Relaxed structures: GeSi5N8

One point defect at a time was put into GeSi5N8: N vacancy (site 1 of 8); Si vacancy (site 1 of 5); Ge-on-Si antisite (site 4 of 5). The perfect cell has 28 atoms. Its lattice was held, and the atoms relaxed.

A neutral N vacancy (site 1 of 8) in GeSi5N8 (Pm), 28-atom cell, spin-polarized, relaxed in PBEsol (Quantum ESPRESSO):
27
Lattice="0 -5.8789 0 7.7168 0 0.0136 -3.8466 -2.9395 6.647" pbc="T T T"
N 5.299 -5.879 0.213
N 5.364 -2.939 0.198
Si 5.286 -4.424 1.176
Si 5.286 -1.455 1.176
Si 2.253 -4.429 1.51
Si 2.253 -1.45 1.51
N 1.467 -2.939 1.933
N 1.431 -5.879 1.992
N 3.864 -4.4 2.173
N 3.864 -1.479 2.173
N -1.092 -4.455 2.255
N -1.092 -1.424 2.255
Ge -0.213 -2.939 2.66
Ge -0.209 -5.879 3.128
Si 4.071 -7.373 3.893
Si 4.071 -4.385 3.893
N 4.912 -2.939 4.419
N 4.752 -5.879 4.473
N 0.034 -2.939 4.489
N 2.499 -7.388 4.65
N 2.499 -4.37 4.65
Si 1.752 -5.879 5.101
Si 1.639 -2.939 5.14
Si -1.544 -5.879 5.446
Si -1.409 -2.939 5.454
N -1.436 -7.344 6.393
N -1.436 -4.414 6.393

A neutral Ge-on-Si antisite (site 4 of 5) in GeSi5N8 (Pm), 28-atom cell, relaxed in PBEsol (Quantum ESPRESSO):
28
Lattice="0 -5.8789 0 7.7168 0 0.0136 -3.8466 -2.9395 6.647" pbc="T T T"
N 5.235 -5.879 0.207
N 5.202 -2.939 0.251
Si 5.203 -4.413 1.15
Si 5.203 -1.466 1.15
Si 2.274 -4.409 1.557
Si 2.274 -1.47 1.557
N 1.477 -5.879 2.03
N 1.47 -2.939 1.998
N -1.096 -4.403 2.104
N -1.096 -1.476 2.104
N 3.866 -4.417 2.236
N 3.866 -1.462 2.236
Ge -0.245 -5.879 2.664
Ge -0.227 -2.939 2.696
Si 4.123 -7.36 3.951
Si 4.123 -4.398 3.951
N 4.967 -2.939 4.437
N -0.064 -5.879 4.466
N 4.9 -5.879 4.473
N 0.035 -2.939 4.507
N 2.541 -7.414 4.667
N 2.541 -4.344 4.667
Ge 1.644 -5.879 5.093
Si 1.651 -2.939 5.131
Si -1.426 -5.879 5.521
Si -1.378 -2.939 5.514
N -1.441 -7.352 6.464
N -1.441 -4.406 6.464
